Relaxed structures: Cu2ZnSnSe4

A uniaxial stress strained Cu2ZnSnSe4 along [001]. Positive strain is tensile. The atoms and the rest of the lattice relaxed, so that the only stress is the imposed one.

Cu2ZnSnSe4 (I-4), relaxed in r2SCAN+D3(BJ):
{"group": "I-4", "cell": {"a": 5.665, "c": 11.317}, "sites": [["Cu", "2a", 0, 0, 0], ["Cu", "2d", 0, 0.5, 0.75], ["Se", "8g", 0.2328, 0.2594, 0.8801], ["Sn", "2c", 0, 0.5, 0.25], ["Zn", "2b", 0, 0, 0.5]]}

Cu2ZnSnSe4 (I-4), -1% uniaxial strain along [001], relaxed in r2SCAN:
{"group": "I-4", "cell": {"a": 5.72, "c": 11.27}, "sites": [["Cu", "2a", 0, 0, 0], ["Cu", "2d", 0, 0.5, 0.75], ["Se", "8g", 0.2334, 0.259, 0.8801], ["Sn", "2c", 0, 0.5, 0.25], ["Zn", "2b", 0, 0, 0.5]]}

Cu2ZnSnSe4 (I-4), -1% uniaxial strain along [001], relaxed in PBEsol:
{"group": "I-4", "cell": {"a": 5.681, "c": 11.203}, "sites": [["Cu", "2a", 0, 0, 0], ["Cu", "2d", 0, 0.5, 0.75], ["Se", "8g", 0.2294, 0.2607, 0.8808], ["Sn", "2c", 0, 0.5, 0.25], ["Zn", "2b", 0, 0, 0.5]]}

Cu2ZnSnSe4 (I-4), -1% uniaxial strain along [001], relaxed in r2SCAN+D3(BJ):
{"group": "I-4", "cell": {"a": 5.687, "c": 11.205}, "sites": [["Cu", "2a", 0, 0, 0], ["Cu", "2d", 0, 0.5, 0.75], ["Se", "8g", 0.233, 0.2594, 0.8802], ["Sn", "2c", 0, 0.5, 0.25], ["Zn", "2b", 0, 0, 0.5]]}

Cu2ZnSnSe4 (I-4), -2% uniaxial strain along [001], relaxed in r2SCAN:
{"group": "I-4", "cell": {"a": 5.743, "c": 11.156}, "sites": [["Cu", "2a", 0, 0, 0], ["Cu", "2d", 0, 0.5, 0.75], ["Se", "8g", 0.2336, 0.259, 0.8802], ["Sn", "2c", 0, 0.5, 0.25], ["Zn", "2b", 0, 0, 0.5]]}

Cu2ZnSnSe4 (I-4), -2% uniaxial strain along [001], relaxed in PBEsol:
{"group": "I-4", "cell": {"a": 5.703, "c": 11.09}, "sites": [["Cu", "2a", 0, 0, 0], ["Cu", "2d", 0, 0.5, 0.75], ["Se", "8g", 0.2296, 0.2607, 0.881], ["Sn", "2c", 0, 0.5, 0.25], ["Zn", "2b", 0, 0, 0.5]]}

Cu2ZnSnSe4 (I-4), -2% uniaxial strain along [001], relaxed in r2SCAN+D3(BJ):
{"group": "I-4", "cell": {"a": 5.71, "c": 11.091}, "sites": [["Cu", "2a", 0, 0, 0], ["Cu", "2d", 0, 0.5, 0.75], ["Se", "8g", 0.2332, 0.2593, 0.8803], ["Sn", "2c", 0, 0.5, 0.25], ["Zn", "2b", 0, 0, 0.5]]}

Cu2ZnSnSe4 (I-4), -3% uniaxial strain along [001], relaxed in r2SCAN:
{"group": "I-4", "cell": {"a": 5.765, "c": 11.043}, "sites": [["Cu", "2a", 0, 0, 0], ["Cu", "2d", 0, 0.5, 0.75], ["Se", "8g", 0.2338, 0.2589, 0.8803], ["Sn", "2c", 0, 0.5, 0.25], ["Zn", "2b", 0, 0, 0.5]]}

Cu2ZnSnSe4 (I-4), -3% uniaxial strain along [001], relaxed in PBEsol:
{"group": "I-4", "cell": {"a": 5.726, "c": 10.977}, "sites": [["Cu", "2a", 0, 0, 0], ["Cu", "2d", 0, 0.5, 0.75], ["Se", "8g", 0.2298, 0.2606, 0.8811], ["Sn", "2c", 0, 0.5, 0.25], ["Zn", "2b", 0, 0, 0.5]]}

Cu2ZnSnSe4 (I-4), -3% uniaxial strain along [001], relaxed in r2SCAN+D3(BJ):
{"group": "I-4", "cell": {"a": 5.733, "c": 10.978}, "sites": [["Cu", "2a", 0, 0, 0], ["Cu", "2d", 0, 0.5, 0.75], ["Se", "8g", 0.2334, 0.2593, 0.8805], ["Sn", "2c", 0, 0.5, 0.25], ["Zn", "2b", 0, 0, 0.5]]}

Cu2ZnSnSe4 (I-4), -3% uniaxial strain along [001], other dimensions held, relaxed in r2SCAN:
{"group": "I-4", "cell": {"a": 5.699, "c": 11.043}, "sites": [["Cu", "2a", 0, 0, 0], ["Cu", "2d", 0, 0.5, 0.75], ["Se", "8g", 0.233, 0.2595, 0.8804], ["Sn", "2c", 0, 0.5, 0.25], ["Zn", "2b", 0, 0, 0.5]]}

Cu2ZnSnSe4 (I-4), -3% uniaxial strain along [001], other dimensions held, relaxed in PBEsol:
{"group": "I-4", "cell": {"a": 5.658, "c": 10.977}, "sites": [["Cu", "2a", 0, 0, 0], ["Cu", "2d", 0, 0.5, 0.75], ["Se", "8g", 0.2293, 0.2612, 0.8812], ["Sn", "2c", 0, 0.5, 0.25], ["Zn", "2b", 0, 0, 0.5]]}

Cu2ZnSnSe4 (I-4), -3% uniaxial strain along [001], other dimensions held, relaxed in r2SCAN+D3(BJ):
{"group": "I-4", "cell": {"a": 5.665, "c": 10.978}, "sites": [["Cu", "2a", 0, 0, 0], ["Cu", "2d", 0, 0.5, 0.75], ["Se", "8g", 0.2326, 0.2599, 0.8805], ["Sn", "2c", 0, 0.5, 0.25], ["Zn", "2b", 0, 0, 0.5]]}
